Computed properties of Au4MnGa (Cmmm)

Au4MnGa was modelled from Au4CuGa (Cmmm) by replacing Cu by Mn.

How was it computed?
Structure relaxed by r2SCAN in a DFT program. Relaxed separately: the hybrid HSE12 and PBEsol.

Computing times, on virtual CPUs of a shared Intel Xeon server
Method | k-points | One run
r2SCAN | 10×10×9 | 2.7 min on 2 CPUs
PBEsol | 10×10×9 | 3.3 min on 1 CPU
r2SCAN+rVV10 | 10×10×9 | 1.8 min on 2 CPUs
HSE12 | 8×8×7 | 79 s on 12 CPUs
PBEsol+DMFT (w2dynamics) | 8×8×8 | not given
One run is the wall time to compute the 6-atom cell from scratch, at fixed geometry with those k-points, plus any analysis of its bands, orbitals and charges, which differs between methods. DMFT's k-points and times are for primitive cells, which can have fewer atoms, and one run covers its bands and all the iterations of its loop.

The cell's proportions changed by 36% as it relaxed. r2SCAN tends to overstate a metal's moments. The formation energy's elemental references include antiferromagnetic fcc Mn. HSE12 tends to make a metal's bands too wide and its moments too large, so a GGA is often nearer to measurement. HSE12 is a refit of the screened hybrid HSE06, with more exact exchange. The density of states is a broadened average over interpolated bands, and can be 20% or more from the value at the Fermi level itself. Bulk Au4MnGa was computed with parallel spins. At its relaxed geometry under PBEsol, the lower of two antiparallel starts ends about 85 meV per magnetic atom higher, and no other order was tried.

What does the calculation predict?
Formation energy (eV/atom): r2SCAN gives −0.198, PBEsol gives −0.105
Spin moment per atom (μB): r2SCAN gives 0.70, HSE12 gives 0.74, PBEsol gives 0.65
Volume per atom (Å³): r2SCAN gives 16.75, HSE12 gives 17.00, PBEsol gives 16.16
Bulk modulus (GPa): r2SCAN gives 129, PBEsol gives 149
Density of states at E_F (states/eV per atom): r2SCAN gives 0.28, HSE12 gives 0.22, PBEsol gives 0.28
Shear modulus (GPa): r2SCAN gives 21, PBEsol gives 25

It has no band gap in r2SCAN. It has none in HSE12 either. Dynamical mean-field theory (PBEsol+DMFT in w2dynamics; U = 6 eV and J = 0.76 eV on Mn d) describes the paramagnet at 600 K. Such results depend on U and J. The paramagnet is a bad metal, in which d electrons of Mn scatter too strongly to form quasiparticles, so it has no mass enhancement. It has unscreened d moments of up to 3.8 μB.

What is known of its stability?
At 0 K, PBEsol finds a vibration that is very soft or unstable.

Where are the atoms?
The crystal is orthorhombic (Cmmm). Its primitive cell in extended XYZ format, in Å:
6
Lattice="2.3711 -4.4935 0 2.3711 4.4935 0 0 0 4.7156" pbc="T T T"
Mn 0 0 0
Ga 2.371 0 2.358
Au 2.371 -1.43 0
Au 2.371 1.43 0
Au 2.371 -3.078 2.358
Au 2.371 3.078 2.358